Relaxed structures: RuO2

The amount of Se in RuO2 was varied, by putting it in place of one Ru atom in cells of 48, 24 and 12 atoms. In each cell the atoms and the lattice relaxed.

RuO2 (Pa-3), relaxed in mBEEF (VASP):
{"group": "Pa-3", "cell": {"a": 4.834}, "sites": [["O", "8c", 0.1491, 0.6491, 0.8509], ["Ru", "4a", 0, 0, 0]]}

RuO2 (Pa-3), relaxed in r2SCAN+D3(BJ) (our DFT code):
{"group": "Pa-3", "cell": {"a": 4.828}, "sites": [["O", "8c", 0.149, 0.649, 0.851], ["Ru", "4a", 0, 0, 0]]}

Se substituting for Ru in RuO2 (Pa-3), 6.25% Se, relaxed in r2SCAN (our DFT code):
{"group": "R-3", "cell": {"a": 13.732, "c": 8.385}, "sites": [["O", "6c", 0, 0, 0.3479], ["O", "18f", 0.0001, 0.5001, 0.3494], ["O", "18f", 0.0148, 0.6321, 0.8833], ["O", "18f", 0.0178, 0.1386, 0.8813], ["O", "18f", 0.0333, 0.2163, 0.2171], ["O", "18f", 0.0497, 0.8496, 0.45], ["Ru", "9e", 0, 0.5, 0], ["Ru", "18f", 0.0002, 0.7487, 0.9978], ["Ru", "18f", 0.0831, 0.9161, 0.665], ["Se", "3a", 0, 0, 0]]}

Se substituting for Ru in RuO2 (Pa-3), 6.25% Se, relaxed in PBEsol (our DFT code):
{"group": "R-3", "cell": {"a": 13.679, "c": 8.346}, "sites": [["O", "6c", 0, 0, 0.3471], ["O", "18f", 0.0002, 0.5001, 0.3495], ["O", "18f", 0.0144, 0.6318, 0.8831], ["O", "18f", 0.0178, 0.1396, 0.8805], ["O", "18f", 0.0334, 0.2162, 0.2169], ["O", "18f", 0.0496, 0.8495, 0.4498], ["Ru", "9e", 0, 0.5, 0], ["Ru", "18f", 0.0001, 0.7485, 0.9981], ["Ru", "18f", 0.0833, 0.9161, 0.6652], ["Se", "3a", 0, 0, 0]]}

Se substituting for Ru in RuO2 (Pa-3), 6.25% Se, relaxed in r2SCAN+D3(BJ) (our DFT code):
{"group": "R-3", "cell": {"a": 13.701, "c": 8.367}, "sites": [["O", "6c", 0, 0, 0.3482], ["O", "18f", 0, 0.5001, 0.3497], ["O", "18f", 0.0147, 0.632, 0.8832], ["O", "18f", 0.0176, 0.1383, 0.8813], ["O", "18f", 0.0334, 0.2162, 0.217], ["O", "18f", 0.0496, 0.8495, 0.4501], ["Ru", "9e", 0, 0.5, 0], ["Ru", "18f", 0.0002, 0.7488, 0.9977], ["Ru", "18f", 0.0831, 0.9161, 0.665], ["Se", "3a", 0, 0, 0]]}

Se substituting for Ru in RuO2 (Pa-3), 6.25% Se, relaxed in HSE06 (our DFT code):
{"group": "R-3", "cell": {"a": 13.631, "c": 8.32}, "sites": [["O", "6c", 0, 0, 0.3492], ["O", "18f", 0.0002, 0.4998, 0.6498], ["O", "18f", 0.0142, 0.6322, 0.8831], ["O", "18f", 0.0171, 0.1374, 0.8815], ["O", "18f", 0.0337, 0.2162, 0.2172], ["O", "18f", 0.0492, 0.849, 0.451], ["Ru", "9e", 0, 0.5, 0], ["Ru", "18f", 0.0004, 0.7488, 0.9979], ["Ru", "18f", 0.083, 0.9159, 0.6648], ["Se", "3a", 0, 0, 0]]}

Se substituting for Ru in RuO2 (Pa-3), 12.5% Se, relaxed in r2SCAN (our DFT code):
24
Lattice="-4.8989 0.0298 -4.8624 4.9078 -0.0161 -4.8712 0.0275 -4.8718 -4.8599" pbc="T T T"
O -0.667 -4.133 -11.426
O 1.713 -4.164 -10.457
O -3.03 -4.051 -10.519
O 0.782 -1.802 -10.496
Ru 2.389 -2.425 -9.776
Se 4.672 -4.707 -9.721
Ru -2.414 -2.459 -9.731
O -0.707 -3.153 -8.979
O -3.207 -3.199 -8.041
O 1.722 -3.152 -8.03
O 0.763 -0.792 -7.894
Ru 2.492 -4.826 -7.26
Ru 0.045 -2.385 -7.264
Ru 2.393 -0.051 -7.299
Ru -4.845 -2.398 -7.246
O -1.7 -1.665 -6.563
O -0.776 -4.114 -6.497
O 3.232 -1.711 -6.529
O 0.76 -1.725 -5.548
Ru -0.002 -0.009 -4.831
O -0.797 -3.146 -4.128
O -1.743 -0.721 -4.128
O 3.18 -0.682 -4.148
O 0.749 -0.722 -3.131

Se substituting for Ru in RuO2 (Pa-3), 12.5% Se, relaxed in PBEsol (our DFT code):
24
Lattice="-4.8323 0.0345 -4.8301 4.8652 -0.0011 -4.863 0.0342 -4.8299 -4.8299" pbc="T T T"
Ru 0.056 -2.38 -12.079
O -0.657 -4.078 -11.365
O 1.739 -4.115 -10.4
O -3.04 -4.024 -10.439
O 0.805 -1.743 -10.438
Se 4.805 -4.765 -9.667
Ru -2.387 -2.387 -9.667
Ru 2.428 -2.397 -9.701
O -0.69 -3.103 -8.956
O -3.157 -3.151 -7.997
O 1.716 -3.125 -7.986
O 0.766 -0.746 -7.907
Ru 2.427 0.006 -7.268
Ru 2.456 -4.809 -7.238
Ru 0.028 -2.378 -7.243
O -0.738 -4.037 -6.55
O -1.677 -1.652 -6.515
O 3.211 -1.651 -6.495
O 0.744 -1.687 -5.531
Ru 0.004 0.014 -4.825
O -0.763 -3.104 -4.08
O -1.707 -0.692 -4.103
O 3.112 -0.726 -4.073
O 0.715 -0.714 -3.121

Se substituting for Ru in RuO2 (Pa-3), 12.5% Se, relaxed in r2SCAN+D3(BJ) (our DFT code):
24
Lattice="-4.8831 0.0287 -4.8507 4.8928 -0.014 -4.8603 0.0263 -4.8583 -4.8481" pbc="T T T"
O -0.666 -4.121 -11.4
O -3.027 -4.043 -10.491
O 0.776 -1.791 -10.467
O 1.709 -4.151 -10.431
Se 4.674 -4.701 -9.696
Ru -2.408 -2.449 -9.707
Ru 2.385 -2.417 -9.75
O -0.705 -3.143 -8.959
O -3.196 -3.188 -8.02
O 1.718 -3.142 -8.009
O 0.758 -0.784 -7.88
Ru 2.39 -0.046 -7.281
Ru 2.482 -4.815 -7.244
Ru -4.834 -2.393 -7.23
Ru 0.042 -2.381 -7.248
O -0.769 -4.104 -6.486
O -1.698 -1.664 -6.548
O 3.22 -1.704 -6.515
O 0.755 -1.718 -5.535
Ru -0.003 -0.008 -4.821
O -0.791 -3.138 -4.118
O -1.738 -0.717 -4.119
O 3.169 -0.683 -4.137
O 0.744 -0.719 -3.124

Se substituting for Ru in RuO2 (Pa-3), 12.5% Se, relaxed in HSE06 (our DFT code):
24
Lattice="-4.8871 0.0373 -4.8319 4.8942 -0.0252 -4.8388 0.0349 -4.8459 -4.8293" pbc="T T T"
Ru -2.382 -4.759 -12.033
O -0.648 -4.114 -11.356
O -2.985 -4.034 -10.453
O 1.71 -4.149 -10.389
O 0.785 -1.814 -10.425
Se 4.609 -4.658 -9.657
Ru -2.404 -2.464 -9.677
Ru 2.373 -2.418 -9.724
O -0.69 -3.132 -8.924
O -3.198 -3.187 -7.996
O 1.731 -3.128 -7.977
O 0.759 -0.791 -7.826
Ru 2.37 -0.07 -7.256
Ru -4.817 -2.374 -7.192
Ru 0.062 -2.365 -7.219
O -1.698 -1.653 -6.53
O 3.232 -1.717 -6.483
O -0.783 -4.095 -6.439
O 0.761 -1.724 -5.513
Ru 0.004 -0.012 -4.798
O -0.799 -3.119 -4.105
O -1.74 -0.715 -4.109
O 3.167 -0.667 -4.135
O 0.752 -0.715 -3.105

Se substituting for Ru in RuO2 (Pa-3), 25% Se, relaxed in r2SCAN (our DFT code):
12
Lattice="5.0189 -0.0891 0 -0.0898 4.9536 -0.0118 -0.0003 -0.0112 4.9111" pbc="T T T"
Se 4.707 0.118 0.01
O 4.176 1.638 0.74
O 3.184 4.185 0.704
O 1.684 1.627 1.663
O 0.786 4.091 1.868
Ru 0.092 2.504 2.52
Ru 2.387 4.887 2.462
O 4.261 0.662 3.243
O 3.304 3.166 3.221
O 1.892 0.738 4.055
O 0.821 3.027 4.16
Ru 2.437 2.367 4.818

Se substituting for Ru in RuO2 (Pa-3), 25% Se, relaxed in PBEsol (our DFT code):
12
Lattice="4.8983 -0.0526 -0.0468 -0.0526 4.8893 -0.0418 -0.0467 -0.0417 4.8994" pbc="T T T"
Se 4.765 -0.004 0.043
O 4.102 1.668 0.684
O 3.122 4.107 0.717
O 1.646 1.607 1.622
O 0.717 4.063 1.766
Ru 2.434 -0.031 2.442
Ru -0.006 2.425 2.465
O 4.115 0.727 3.076
O 3.203 3.162 3.185
O 1.778 0.694 4.06
O 0.754 3.013 4.107
Ru 2.368 2.339 4.805

Se substituting for Ru in RuO2 (Pa-3), 25% Se, relaxed in mBEEF (VASP):
12
Lattice="5.0539 -0.1064 0.0084 -0.1071 4.98 -0.0093 0.008 -0.0086 4.9222" pbc="T T T"
Se 4.696 0.122 0.01
O 4.19 1.631 0.741
O 3.189 4.205 0.715
O 1.685 1.63 1.667
O 0.797 4.107 1.896
Ru 0.109 2.527 2.54
Ru 2.379 4.911 2.472
O 3.332 3.172 3.249
O 4.296 0.652 3.259
O 1.927 0.744 4.054
O 0.844 3.018 4.171
Ru 2.445 2.36 4.823

Se substituting for Ru in RuO2 (Pa-3), 25% Se, relaxed in r2SCAN+D3(BJ) (our DFT code):
12
Lattice="4.9947 -0.082 -0.001 -0.0826 4.9361 -0.0117 -0.0012 -0.0111 4.8958" pbc="T T T"
Se 4.702 0.115 0.01
O 4.162 1.638 0.738
O 3.176 4.173 0.7
O 1.682 1.626 1.66
O 0.781 4.082 1.856
Ru 0.087 2.495 2.51
Ru 2.384 4.873 2.452
O 4.244 0.662 3.232
O 3.287 3.157 3.206
O 1.876 0.737 4.046
O 0.812 3.026 4.149
Ru 2.429 2.364 4.807

Se substituting for Ru in RuO2 (Pa-3), 25% Se, relaxed in HSE06 (our DFT code):
12
Lattice="5.0375 -0.1242 0.0004 -0.1248 4.9545 0.0098 0.0006 0.0102 4.884" pbc="T T T"
Se 4.682 0.119 0.021
O 4.171 1.61 0.745
O 3.165 4.188 0.7
O 1.682 1.625 1.63
O 0.8 4.078 1.901
Ru 0.104 2.522 2.521
Ru 2.373 4.861 2.487
O 4.269 0.634 3.249
O 3.284 3.153 3.236
O 1.895 0.785 3.985
O 0.802 3.008 4.168
Ru 2.413 2.347 4.792
